Na2AuInP2 (P-4m2)

Na2AuInP2 was derived from Na2AgInP2 (P-4m2; itself made from NaZnAs by substitution) by replacing Ag by Au.

VASP relaxed the cell in PBE, with PBE PAW potentials (Na_pv, P, In_d, Au), a 520 eV cutoff, Gaussian smearing of 0.02 eV. A copy was also relaxed with the machine-learned potential PET-OMAD-S and MS2 (GPAW).

Computing times, on virtual CPUs of a shared server
Method | k-points | One run
PBE (VASP) | 6×6×3 | not given
MS2 (GPAW) | 6×6×3 | 77 s on 2 CPUs
HSE03 (VASP) | 3×3×2 | not given
PET-OMAD-S | n/a | 1.6 s on 1 CPU
One run is the wall time to compute the 6-atom cell from scratch, at fixed geometry with those k-points, plus any analysis of its bands, orbitals and charges, which differs between methods.

A machine-learned potential finds that this structure, once disturbed, distorts and gains at least 36 meV per atom. The formation energy's elemental references include orthorhombic P.

The crystal is tetragonal (P-4m2). Its primitive cell in POSCAR format:
Na2AuInP2
1.0
4.253 0 0
0 4.253 0
0 0 7.1796
Na P Au In
2 2 1 1
Direct
0 0.5 0.6456
0.5 0 0.3544
0.5 0 0.7662
0 0.5 0.2338
0 0 0
0.5 0.5 0

Property | Method and value
Formation energy (eV/atom) | PBE gives −0.235, PET-OMAD-S gives −0.219, MS2 gives −0.247
Volume per atom (Å³) | PBE gives 21.64, PET-OMAD-S gives 21.04, MS2 gives 20.79
Highest TO phonon at Γ (cm⁻¹) | PBE gives 268, PET-OMAD-S gives 276

It has no band gap in PBE.

At 0 K, PBE finds it unstable, with imaginary vibration at the zone centre (down to 91i cm⁻¹).